Relaxed structures from a DFT study of interstitial As in TiO2 (I41/amd)

They can include metastable forms and reference structures, such as a clean host or a free molecule. Learned potentials proposed many of the starting structures, and made any amorphous part.

A periodic cell (AsO48Ti24, charge +1), relaxed in r2SCAN:
73
Lattice="0 0 9.58 -7.5551 7.5551 0 -9.4438 -1.8888 4.79" pbc="T T T"
Ti -3.714 2.882 1.198
Ti -7.427 6.769 1.181
O -9.435 6.802 1.496
O -5.601 2.779 1.607
O -7.552 2.811 3.121
O -7.541 6.601 3.135
O -3.76 2.858 3.188
O -11.328 6.582 3.153
Ti -9.448 2.948 3.49
Ti -9.418 6.583 3.526
Ti -5.681 -0.948 3.609
Ti -5.647 2.835 3.602
O -9.448 0.983 3.945
O -5.65 0.942 3.993
O -1.838 0.924 3.969
O -13.195 4.729 4.015
O -5.698 4.713 4.002
O -9.28 4.757 4.111
O -9.503 2.858 5.512
O -9.368 -0.866 5.552
O -5.659 -0.933 5.579
O -13.233 2.85 5.593
O -5.719 2.825 5.57
O -9.509 6.618 5.562
Ti -9.419 1.043 5.94
Ti -5.666 0.946 5.983
Ti -1.911 0.88 5.977
Ti -13.169 4.746 6.01
Ti -9.477 4.745 5.999
Ti -5.756 4.697 5.991
O -11.31 0.917 6.381
O -7.553 0.984 6.384
O -3.793 0.957 6.401
O -15.052 4.815 6.4
O -11.337 4.758 6.445
O -7.565 4.759 6.439
O -9.436 4.628 7.899
O -5.668 0.914 7.973
O -1.898 0.915 7.966
O -9.436 0.991 7.957
O -13.204 4.689 8.008
O -5.69 4.745 8.01
Ti -11.306 0.899 8.363
Ti -7.563 0.927 8.354
Ti -3.782 0.959 8.366
Ti -15.073 4.711 8.386
Ti -7.585 4.738 8.434
Ti -11.289 4.7 8.462
O -7.59 -0.961 8.777
O -11.336 2.82 8.829
O -7.51 2.829 8.815
O -3.739 2.849 8.786
O -11.309 6.602 8.839
O -7.585 6.613 8.828
O -11.432 0.871 10.347
O -7.496 0.883 10.35
O -3.841 0.993 10.361
O -15.084 4.703 10.372
O -11.557 4.693 10.517
O -7.414 4.718 10.509
Ti -7.601 -1.002 10.774
Ti -11.521 2.674 10.772
Ti -7.39 2.681 10.757
As -9.475 4.654 10.79
Ti -11.468 6.755 10.782
O -9.451 2.658 10.982
O -9.461 -0.92 11.166
O -5.715 -0.872 11.197
O -13.312 2.714 11.205
O -11.341 2.878 12.708
O -7.571 -0.992 12.764
Ti -9.46 -0.867 13.151
Ti -13.269 2.852 13.19

A periodic cell (AsO48Ti24, charge +3), relaxed in r2SCAN:
73
Lattice="0 0 9.58 -7.5551 7.5551 0 -9.4438 -1.8888 4.79" pbc="T T T"
Ti -7.554 6.579 1.036
Ti -3.753 2.831 1.165
O -5.643 2.842 1.58
O -9.389 6.653 1.628
O -7.546 2.881 3.137
O -3.775 2.72 3.165
O -11.341 6.672 3.163
O -7.552 6.532 3.34
Ti -5.668 -0.978 3.545
Ti -9.444 2.809 3.494
Ti -5.675 2.746 3.558
Ti -9.539 6.444 3.606
O -1.596 0.944 3.924
O -9.404 0.969 3.896
O -5.729 0.911 3.969
O -5.562 4.645 3.967
O -13.22 4.717 3.966
O -9.49 4.675 3.959
O -9.515 -0.941 5.304
O -5.699 -0.962 5.53
O -9.436 2.825 5.528
O -9.543 6.607 5.531
O -13.238 2.833 5.566
O -5.73 2.799 5.562
Ti -9.45 0.982 5.838
Ti -5.708 0.904 5.952
Ti -1.928 0.96 5.986
Ti -13.245 4.723 5.951
Ti -9.477 4.703 5.988
Ti -5.655 4.666 5.993
O -3.814 0.956 6.334
O -7.566 4.769 6.335
O -7.615 0.888 6.416
O -11.289 0.953 6.405
O -15.167 4.738 6.405
O -11.36 4.719 6.369
As -9.436 -0.954 7.874
O -1.895 0.961 7.883
O -9.455 4.672 7.931
O -5.663 4.696 7.937
O -5.665 0.878 7.956
O -13.226 4.828 7.954
O -9.45 1.019 8.114
Ti -3.779 0.979 8.337
Ti -7.558 4.751 8.287
Ti -11.429 1.135 8.395
Ti -7.466 1.109 8.402
Ti -15.012 4.528 8.397
Ti -11.33 4.806 8.354
O -7.84 -0.945 8.723
O -7.501 2.88 8.747
O -7.545 6.591 8.684
O -3.755 2.837 8.758
O -11.43 2.907 8.759
O -11.259 6.642 8.759
O -7.466 0.943 10.325
O -11.413 0.953 10.315
O -3.762 0.958 10.322
O -15.039 4.706 10.316
O -7.583 4.73 10.318
O -11.288 4.75 10.352
Ti -11.293 6.647 10.742
Ti -7.519 -0.965 10.781
Ti -11.346 2.881 10.781
Ti -7.523 2.856 10.772
O -5.633 -0.954 11.124
O -9.444 -0.938 11.052
O -9.435 2.792 11.124
O -13.222 2.833 11.164
O -7.552 -0.978 12.682
O -11.335 2.838 12.727
Ti -9.442 -0.936 13.034
Ti -13.222 2.832 13.151

A periodic cell (AsO48Ti24, charge +5), relaxed in r2SCAN:
73
Lattice="0 0 9.58 -7.5551 7.5551 0 -9.4438 -1.8888 4.79" pbc="T T T"
Ti -3.7 2.878 1.192
Ti -7.363 6.759 1.174
O -9.446 6.342 1.43
O -5.603 2.861 1.582
O -7.574 2.735 3.117
O -11.315 6.694 3.115
O -7.585 6.678 3.102
O -3.772 2.838 3.185
Ti -5.704 -0.928 3.599
Ti -9.415 2.715 3.597
Ti -5.633 2.809 3.6
Ti -9.48 6.713 3.603
O -9.435 4.717 3.919
O -9.461 0.903 3.959
O -5.661 0.941 3.99
O -1.872 0.977 3.958
O -13.129 4.729 3.989
O -5.742 4.711 3.988
O -9.424 2.821 5.502
O -9.484 6.612 5.508
O -5.616 -0.952 5.573
O -9.52 -0.923 5.59
O -5.737 2.833 5.573
O -13.135 2.852 5.56
Ti -9.438 4.714 5.759
Ti -13.17 4.744 5.924
Ti -5.717 4.691 5.925
Ti -9.413 0.95 5.998
Ti -5.668 0.943 5.984
Ti -1.92 0.929 5.996
O -15.044 4.69 6.339
O -7.555 0.9 6.377
O -11.304 0.99 6.395
O -3.779 1.002 6.375
O -11.211 4.723 6.492
O -7.678 4.715 6.498
O -1.909 0.839 7.959
O -5.67 0.931 7.955
O -9.428 1.024 7.96
O -13.28 4.717 7.968
O -5.609 4.733 7.968
Ti -11.312 0.98 8.342
Ti -3.792 0.957 8.348
Ti -11.513 4.742 8.338
Ti -7.372 4.689 8.346
Ti -7.545 0.92 8.353
Ti -15.179 4.724 8.4
O -9.445 4.719 8.635
O -7.567 -0.956 8.785
O -7.434 2.828 8.82
O -3.766 2.836 8.781
O -11.433 2.852 8.817
O -11.451 6.606 8.822
O -7.46 6.586 8.821
O -15.217 4.69 10.348
O -11.257 0.914 10.376
O -7.62 0.897 10.379
O -3.716 0.981 10.378
As -9.446 4.719 10.358
O -11.237 4.72 10.476
O -7.652 4.709 10.474
Ti -11.528 2.674 10.749
Ti -7.631 -1.002 10.77
Ti -3.978 -0.777 10.767
Ti -7.356 2.655 10.769
O -9.439 3.095 11.008
O -13.289 2.846 11.13
O -9.474 -0.982 11.188
O -5.73 -0.979 11.158
O -11.306 2.755 12.679
O -7.562 -0.971 12.767
Ti -9.468 -0.993 13.133
Ti -13.151 2.822 13.196

A periodic cell (AsO48Ti24, charge +4, atomic moments summing to 0.9 μB), relaxed in r2SCAN:
73
Lattice="0 0 9.58 -7.5551 7.5551 0 -9.4438 -1.8888 4.79" pbc="T T T"
Ti -3.771 2.839 1.144
Ti -7.549 6.463 1.062
O -5.66 2.822 1.572
O -9.42 6.585 1.605
O -7.565 2.805 3.138
O -3.8 2.761 3.164
O -7.554 6.635 3.234
O -11.359 6.677 3.169
Ti -9.463 2.823 3.483
Ti -5.688 -0.971 3.568
Ti -5.704 2.757 3.555
Ti -9.586 6.458 3.556
O -1.6 0.951 3.874
O -9.443 4.692 3.936
O -5.701 0.92 3.975
O -9.447 0.951 3.959
O -13.211 4.72 3.963
O -5.649 4.663 3.95
O -5.718 -0.955 5.543
O -13.232 2.833 5.548
O -9.434 2.88 5.534
O -9.512 6.639 5.5
O -9.448 -0.949 5.56
O -5.694 2.819 5.553
Ti -5.676 0.92 5.936
Ti -9.451 1.088 5.858
Ti -13.227 4.717 5.932
Ti -1.909 0.972 6.019
Ti -5.653 4.679 5.974
Ti -9.467 4.772 5.978
O -7.555 4.782 6.344
O -11.313 1 6.391
O -7.578 0.975 6.396
O -3.787 0.956 6.356
O -15.135 4.669 6.395
O -11.342 4.741 6.358
As -9.442 -0.946 7.879
O -1.882 0.945 7.932
O -9.439 4.729 7.925
O -5.665 4.705 7.934
O -9.448 0.921 8.019
O -5.644 0.865 7.96
O -13.2 4.794 7.957
Ti -7.543 4.731 8.28
Ti -11.299 4.799 8.349
Ti -3.763 0.972 8.363
Ti -11.477 1.127 8.363
Ti -7.416 1.097 8.353
Ti -14.966 4.539 8.364
O -7.843 -0.949 8.663
O -11.352 2.893 8.742
O -7.551 2.861 8.73
O -7.545 6.601 8.748
O -3.77 2.836 8.751
O -11.282 6.635 8.767
O -11.4 0.935 10.295
O -7.493 0.911 10.292
O -3.75 0.955 10.335
O -15.054 4.729 10.293
O -11.32 4.736 10.343
O -7.573 4.668 10.328
Ti -11.326 6.636 10.729
Ti -7.538 -0.977 10.811
Ti -7.533 2.78 10.773
Ti -11.352 2.871 10.761
O -5.661 -0.95 11.143
O -13.224 2.837 11.148
O -9.448 2.783 11.131
O -9.446 -0.936 11.155
O -7.566 -0.969 12.723
O -11.337 2.835 12.722
Ti -9.448 -0.941 13.14
Ti -13.223 2.834 13.14

A periodic cell (AsO48Ti24, charge +1), relaxed in r2SCAN:
73
Lattice="0 0 9.58 -7.5551 7.5551 0 -9.4438 -1.8888 4.79" pbc="T T T"
Ti -7.557 6.598 1.19
Ti -3.854 2.876 1.327
O -5.709 2.839 1.641
O -9.446 6.669 1.618
O -7.6 2.802 3.16
O -11.336 6.618 3.184
O -7.561 6.576 3.183
O -3.814 2.783 3.298
Ti -5.674 -1.047 3.568
Ti -5.756 2.746 3.632
Ti -9.452 2.804 3.611
Ti -9.443 6.595 3.564
O -5.709 0.874 3.95
O -9.473 0.92 4.022
O -1.822 0.966 4.035
O -13.211 4.668 4.007
O -9.436 4.708 4.002
O -5.651 4.694 4.001
O -6.183 2.692 5.536
O -9.574 -0.971 5.553
O -5.68 -1.001 5.554
O -13.321 2.831 5.63
O -9.424 2.793 5.601
O -9.488 6.574 5.586
Ti -5.884 0.846 5.928
Ti -5.718 4.771 5.911
Ti -1.831 0.796 5.952
Ti -9.509 0.887 5.997
Ti -13.238 4.689 5.986
Ti -9.441 4.653 5.986
O -3.841 1.026 6.202
As -3.827 2.981 6.269
O -7.667 0.691 6.434
O -11.332 4.709 6.378
O -15.131 4.775 6.395
O -7.566 4.801 6.383
O -11.358 0.965 6.489
O -1.938 0.9 7.915
O -5.682 1.058 7.901
O -5.635 4.561 7.913
O -9.462 0.977 8.041
O -13.222 4.706 7.979
O -9.433 4.721 7.957
Ti -11.318 4.806 8.331
Ti -7.561 0.934 8.413
Ti -11.321 0.995 8.381
Ti -3.797 1.026 8.407
Ti -15.106 4.721 8.364
Ti -7.523 4.705 8.36
O -7.524 -0.949 8.791
O -7.591 2.83 8.782
O -11.322 2.878 8.828
O -7.514 6.596 8.768
O -11.375 6.675 8.753
O -3.506 2.811 9.063
O -15.216 4.737 10.349
O -11.159 4.841 10.322
O -7.524 0.936 10.371
O -3.906 0.953 10.399
O -7.561 4.725 10.355
O -11.533 1.022 10.491
Ti -7.539 -0.947 10.777
Ti -7.568 2.844 10.758
Ti -11.245 3.08 10.766
Ti -11.338 6.702 10.79
O -13.149 3.228 11.148
O -5.672 -1.046 11.172
O -9.46 -0.891 11.16
O -9.427 2.824 11.178
O -7.584 -0.972 12.754
O -11.306 2.839 12.754
Ti -9.47 -0.962 13.162
Ti -13.181 2.737 13.174

A periodic cell (AsO96Ti48, charge +1), relaxed in r2SCAN:
145
Lattice="0 -7.5551 9.58 0 7.5551 9.58 -11.3326 -7.5551 0" pbc="T T T"
O -3.787 -2.854 0.822
Ti -7.566 -4.733 1.205
O -5.684 -4.743 1.629
O -1.895 -0.957 1.618
O -7.573 -4.723 3.192
O -3.776 -0.943 3.201
O -0.011 -0.923 3.197
O -3.795 -4.688 3.26
Ti -9.466 -8.493 3.612
Ti -9.448 -4.713 3.609
Ti -5.691 -4.73 3.613
Ti -5.66 -0.976 3.583
Ti -1.909 -0.929 3.565
O -9.453 -6.605 4.005
O -5.662 -6.612 3.991
O -5.687 -2.845 4.01
O -1.873 -2.797 4.019
O -1.856 1.007 4.045
O -9.493 -8.486 5.592
O -9.41 -4.713 5.582
O -5.69 -4.732 5.598
O -1.886 -4.694 5.595
O -5.621 -0.968 5.579
O -1.938 -0.936 5.614
O -2.097 2.947 5.683
Ti -9.434 -10.382 6
Ti -9.419 -6.6 5.99
Ti -5.665 -6.612 5.996
Ti -9.402 -2.818 5.987
Ti -5.65 -2.844 6.001
Ti -1.885 -2.844 6.013
Ti -1.822 0.847 5.984
O -3.838 1.147 6.295
O -11.33 -10.385 6.407
O -3.773 -6.662 6.38
O -7.569 -6.613 6.399
O -11.282 -2.891 6.412
O -3.771 -2.861 6.403
O -7.543 -2.787 6.402
O -0.019 1.036 6.38
O -1.941 0.882 7.946
O -9.43 -10.43 7.989
O -9.469 -6.646 7.975
O -5.67 -6.625 7.969
O -1.902 -6.632 7.98
O -5.659 -2.867 7.984
O -9.423 -2.835 7.99
O -1.886 -2.843 7.988
O -5.671 0.961 7.952
O -1.835 4.749 7.979
Ti -11.31 -10.398 8.386
Ti -7.51 -10.419 8.365
Ti -3.784 -6.675 8.399
Ti -7.565 -6.641 8.385
Ti -0.008 -6.614 8.424
Ti -11.296 -2.857 8.42
Ti -7.541 -2.854 8.397
Ti -3.77 -2.896 8.401
Ti -7.588 0.912 8.44
Ti -0.026 0.937 8.397
Ti -3.82 0.877 8.494
O -11.331 -8.51 8.776
O -7.512 -8.534 8.783
O -3.792 -8.524 8.812
O -3.783 -4.756 8.797
O -7.566 -4.747 8.774
O -0.026 -4.724 8.821
O -7.53 -0.969 8.825
O -3.796 -0.983 8.803
O -11.318 -0.95 8.808
O -0.013 2.816 8.802
O -3.665 2.74 8.981
O -11.328 -10.39 10.383
O -7.545 -10.41 10.37
O -7.576 -6.64 10.358
O -3.773 -6.631 10.38
O -0.027 -6.613 10.406
O -7.584 -2.867 10.379
O -3.798 -2.877 10.383
O -7.565 0.919 10.404
O -3.842 0.873 10.43
O -0.038 0.931 10.362
O -0.006 4.704 10.392
Ti -11.319 -12.275 10.785
Ti -11.31 -8.516 10.771
Ti -7.556 -8.53 10.774
Ti -3.793 -8.537 10.757
Ti -7.593 -4.755 10.761
Ti -3.839 -4.762 10.79
Ti -7.575 -0.983 10.796
Ti -3.802 -1.003 10.815
Ti -3.807 2.84 10.844
Ti -0.012 2.815 10.799
Ti 0 6.602 10.787
O -9.455 -12.29 11.187
O -9.439 -8.511 11.171
O -5.668 -8.52 11.187
O -9.471 -4.765 11.182
O -5.699 -4.772 11.182
O -1.906 -4.703 11.205
O -9.457 -0.964 11.195
O -5.688 -1.008 11.203
O -1.894 -0.97 11.18
O -1.898 2.814 11.227
O -11.321 -8.457 12.736
O -7.59 -4.718 12.728
O -7.561 -8.5 12.767
O -3.807 -4.731 12.787
O -0.009 -4.687 12.791
O -7.574 -0.952 12.785
O -3.778 -0.954 12.788
O -0.001 2.837 12.788
Ti -1.902 -4.663 13.097
Ti -1.877 -0.882 13.117
Ti -9.442 -8.49 13.179
Ti -5.738 -4.776 13.184
Ti -9.459 -4.716 13.192
Ti -5.692 -0.935 13.171
Ti -1.907 2.863 13.163
O -9.432 -10.378 13.581
O -9.442 -6.605 13.605
O -5.663 -6.649 13.556
O -5.646 -2.857 13.576
O -9.456 -2.832 13.596
O -1.857 -2.787 13.617
O -1.939 0.985 13.568
O -6.181 -4.839 15.107
O -5.759 -0.923 15.141
O -1.61 -0.815 15.122
O -9.554 -8.501 15.157
O -9.382 -4.723 15.18
Ti -5.866 -6.667 15.548
Ti -5.696 -2.79 15.492
Ti -9.503 -6.609 15.584
Ti -1.747 -2.565 15.578
Ti -1.899 1.022 15.589
As -3.794 -4.468 15.891
O -3.675 -2.359 15.912
O -7.646 -6.843 16.041
O -7.564 -2.739 15.982
O -0.001 1.059 16.024
O -5.622 -2.965 17.496
O -9.464 -6.601 17.613
Ti -3.72 -2.927 17.944
O -7.555 -4.75 18.377

A periodic cell (AsO96Ti48, charge +3), relaxed in r2SCAN:
145
Lattice="0 -7.5551 9.58 0 7.5551 9.58 -11.3326 -7.5551 0" pbc="T T T"
O -3.751 -2.825 0.795
Ti -7.569 -4.737 1.178
O -5.687 -4.714 1.592
O -1.834 -0.928 1.645
As -11.331 -6.621 3.093
O -7.556 -4.773 3.188
O -3.781 -4.732 3.169
O -3.782 -0.895 3.191
O -0.001 -1.009 3.379
Ti -9.345 -8.672 3.631
Ti -5.638 -4.727 3.589
Ti -9.347 -4.554 3.63
Ti -1.993 -1.118 3.632
O -9.748 -6.612 3.973
O -5.653 -6.614 3.989
O -1.922 -2.891 3.99
O -5.667 -2.836 3.984
O -1.583 0.941 3.97
O -9.351 -8.495 5.562
O -9.353 -4.732 5.561
O -5.679 -4.724 5.567
O -1.892 -4.728 5.571
O -5.656 -0.949 5.567
O -1.983 -0.94 5.564
O -1.978 2.823 5.561
Ti -9.422 -10.423 6.023
Ti -5.659 -6.615 5.97
Ti -1.91 -2.869 6.02
Ti -9.423 -2.804 6.019
Ti -5.666 -2.837 5.974
Ti -9.418 -6.615 6.074
Ti -1.913 0.944 6.074
O -7.545 -6.613 6.393
O -3.789 -6.614 6.378
O -3.788 -2.86 6.397
O -7.545 -2.812 6.396
O 0 -2.783 6.361
O -3.787 0.943 6.393
O 0.001 0.941 6.395
O 0 4.667 6.361
O -1.892 -6.613 7.926
O -9.437 -10.369 7.961
O -9.434 -6.613 7.979
O -5.655 -6.613 7.974
O -9.438 -2.856 7.959
O -5.667 -2.835 7.979
O -1.894 -2.819 7.961
O -5.677 0.942 7.973
O -1.898 0.944 7.978
O -1.893 4.705 7.962
Ti 0 -2.784 8.327
Ti 0.001 4.67 8.328
Ti -7.537 -10.39 8.387
Ti -7.509 -6.612 8.396
Ti -3.771 -6.611 8.368
Ti -7.538 -2.837 8.385
Ti -3.795 -2.833 8.385
Ti -7.559 0.941 8.368
Ti -3.823 0.944 8.396
Ti 0 0.943 8.382
O -11.324 -12.234 8.701
O -11.321 -0.989 8.702
O -7.541 -8.505 8.784
O -3.759 -8.496 8.79
O -11.331 -4.74 8.778
O -7.542 -4.722 8.784
O -3.759 -4.726 8.789
O -7.575 -0.944 8.789
O -3.788 -0.947 8.783
O 0.001 -0.929 8.778
O -3.789 2.835 8.784
O -0.041 -6.61 10.108
O -0.003 -2.825 10.338
O -0.005 4.711 10.338
O -7.589 -10.4 10.375
O -7.541 -6.614 10.364
O -3.746 -6.61 10.363
O -7.589 -2.829 10.373
O -3.753 -2.841 10.373
O -7.586 0.94 10.362
O -3.796 0.944 10.364
O -0.004 0.943 10.365
Ti -0.004 -4.685 10.62
Ti -0.002 6.573 10.618
Ti -7.541 -8.507 10.762
Ti -3.767 -8.488 10.759
Ti -7.541 -4.722 10.762
Ti -3.768 -4.731 10.757
Ti -7.568 -0.939 10.757
Ti -3.795 -0.948 10.761
Ti -0.002 -0.934 10.77
Ti -3.795 2.837 10.762
Ti -0.003 2.82 10.77
O -9.503 -12.31 11.218
O -9.444 -8.489 11.17
O -5.649 -8.511 11.172
O -9.444 -4.735 11.169
O -5.649 -4.712 11.171
O -1.837 -4.74 11.22
O -5.688 -0.958 11.171
O -9.504 -0.918 11.22
O -1.893 -0.937 11.169
O -1.893 2.819 11.17
O -7.556 -8.495 12.749
O -7.555 -4.733 12.748
O -3.781 -0.939 12.748
O -3.781 -4.776 12.769
O -7.555 -0.898 12.767
O -0.002 -0.943 12.753
O -0.002 2.828 12.754
O -0.001 -4.664 12.943
Ti -9.447 -8.453 13.14
Ti -9.446 -4.771 13.138
Ti -1.891 -0.901 13.138
Ti -1.89 2.781 13.14
Ti -5.699 -8.5 13.17
Ti -5.697 -4.726 13.169
Ti -1.988 -4.556 13.207
Ti -5.638 -0.947 13.169
O -9.415 -10.337 13.567
O -9.427 -6.611 13.555
O -5.684 -6.613 13.57
O -9.41 -2.888 13.568
O -5.667 -2.836 13.565
O -1.924 -2.784 13.569
O -1.908 0.94 13.553
O -5.656 -4.723 15.148
O -5.678 -0.95 15.147
O -9.443 -8.499 15.151
O -9.443 -4.725 15.151
O -1.891 -0.947 15.151
Ti -5.673 -6.614 15.549
Ti -9.429 -6.611 15.558
Ti -5.666 -2.837 15.556
Ti -1.91 -2.805 15.602
Ti -1.904 0.939 15.558
O 0 0.943 15.864
O -7.545 -6.613 15.959
O -7.544 -2.861 15.978
O -3.788 -2.814 15.978
O -9.44 -6.611 17.509
O -5.666 -2.834 17.56
Ti -11.33 -6.61 17.84
Ti -3.795 -2.833 17.967
O -7.572 -4.728 18.369

A periodic cell (AsO96Ti48, charge +5), relaxed in r2SCAN:
145
Lattice="0 -7.5551 9.58 0 7.5551 9.58 -11.3326 -7.5551 0" pbc="T T T"
O -3.687 -2.838 0.883
Ti -11.141 -8.333 1.194
Ti -7.644 -4.724 1.164
O -1.892 -1.218 1.414
O -5.729 -4.707 1.57
O -3.754 -4.798 3.115
O -3.753 -0.87 3.119
O -0.03 -0.87 3.118
O -7.567 -4.704 3.176
Ti -9.415 -8.492 3.606
Ti -9.459 -4.732 3.594
Ti -5.703 -4.725 3.605
Ti -1.893 -0.935 3.656
O -1.891 -2.836 3.934
O -9.437 -6.606 3.985
O -5.676 -6.613 3.983
O -5.602 -2.832 3.956
O -1.89 0.946 3.967
O -5.668 -4.722 5.549
O -1.888 -4.731 5.534
O -1.891 -0.945 5.539
O -9.447 -8.498 5.55
O -9.497 -4.714 5.581
O -5.669 -0.944 5.551
O -1.89 2.827 5.565
Ti -9.476 -10.387 5.933
Ti -9.36 -2.83 5.929
Ti -5.634 -2.833 5.931
Ti -9.433 -6.6 5.975
Ti -5.683 -6.619 5.974
Ti -1.888 -2.84 5.953
Ti -1.89 0.979 5.994
O -7.538 -2.834 6.339
O -3.762 -2.838 6.346
O -0.016 -2.837 6.346
O -7.557 -6.61 6.365
O -3.775 -6.586 6.376
O -3.774 0.913 6.378
O -0.007 0.915 6.377
O -0.101 4.72 6.491
O -9.473 -10.388 7.921
O -5.638 -2.836 7.919
O -1.889 -2.84 7.927
O -1.891 -6.702 7.955
O -9.443 -6.609 7.954
O -5.671 -6.613 7.953
O -9.362 -2.831 7.957
O -5.67 0.944 7.954
O -1.89 1.028 7.957
Ti -11.326 -6.626 8.328
Ti -3.787 -6.605 8.326
Ti -11.129 -2.836 8.312
Ti -3.76 -2.838 8.333
Ti -0.017 -2.84 8.333
Ti -3.785 0.931 8.327
Ti -7.653 -10.387 8.383
Ti -7.557 -6.609 8.368
Ti -7.459 -2.832 8.381
Ti -7.558 0.945 8.367
O -1.89 4.719 8.601
O -7.588 -8.5 8.77
O -3.898 -8.516 8.816
O -11.215 -4.711 8.815
O -7.526 -4.719 8.769
O -3.768 -4.733 8.762
O -0.011 -4.73 8.762
O -11.218 -0.958 8.815
O -7.525 -0.946 8.769
O -3.768 -0.946 8.761
O -0.011 -0.943 8.761
O -3.896 2.841 8.814
O -11.316 -10.391 10.327
O -7.623 -10.387 10.348
O -7.492 -2.832 10.346
O -3.795 -2.84 10.327
As -1.89 4.717 10.33
O -7.556 -6.61 10.351
O -3.709 -6.583 10.369
O -0.077 -6.579 10.368
O -7.558 0.945 10.351
O -3.706 0.905 10.368
O -0.072 0.908 10.368
O -0.093 4.72 10.464
Ti -7.643 -8.493 10.744
Ti -7.473 -4.723 10.743
Ti -7.475 -0.939 10.743
Ti -3.977 -8.337 10.774
Ti -11.138 -4.892 10.771
Ti -3.765 -4.684 10.761
Ti -0.016 -4.68 10.761
Ti -3.765 -0.996 10.759
Ti -0.014 -0.994 10.76
Ti -3.977 2.66 10.771
O -1.89 3.097 10.991
O -9.474 -12.307 11.176
O -9.473 -8.473 11.175
O -5.729 -8.521 11.153
O -9.387 -4.705 11.151
O -5.641 -4.75 11.174
O -1.89 -4.68 11.166
O -9.389 -0.963 11.152
O -1.89 -0.997 11.164
O -5.642 -0.92 11.173
O -3.771 -4.709 12.748
O -0.009 -4.706 12.749
O -3.772 -0.965 12.747
O -0.01 -0.962 12.747
O -0.03 2.757 12.696
O -7.568 -8.511 12.758
O -7.548 -4.705 12.756
O -7.548 -0.958 12.755
Ti -1.889 -4.775 13.127
Ti -1.893 -0.901 13.124
Ti -9.462 -8.484 13.175
Ti -5.707 -8.492 13.188
Ti -9.411 -4.724 13.185
Ti -5.653 -4.736 13.172
Ti -5.657 -0.931 13.17
Ti -1.891 2.816 13.23
O -9.511 -2.831 13.536
O -1.893 0.936 13.542
O -9.445 -10.386 13.576
O -9.439 -6.611 13.562
O -5.676 -6.608 13.563
O -5.669 -2.834 13.576
O -1.89 -2.837 13.551
O -9.445 -4.72 15.129
O -1.889 -0.946 15.141
O -9.495 -8.504 15.16
O -5.616 -4.715 15.16
O -5.618 -0.951 15.159
Ti -1.889 -2.837 15.38
Ti -5.751 -2.833 15.51
Ti -9.434 -6.615 15.556
Ti -5.683 -6.601 15.557
Ti -1.892 0.901 15.569
O -7.558 -6.609 15.945
O -7.573 -2.831 15.921
O -0.008 0.969 15.956
O -3.679 -2.834 16.07
O -9.444 -6.612 17.533
O -5.751 -2.835 17.538
Ti -11.328 -6.608 17.906
Ti -3.983 -2.835 17.891
O -7.588 -4.719 18.349
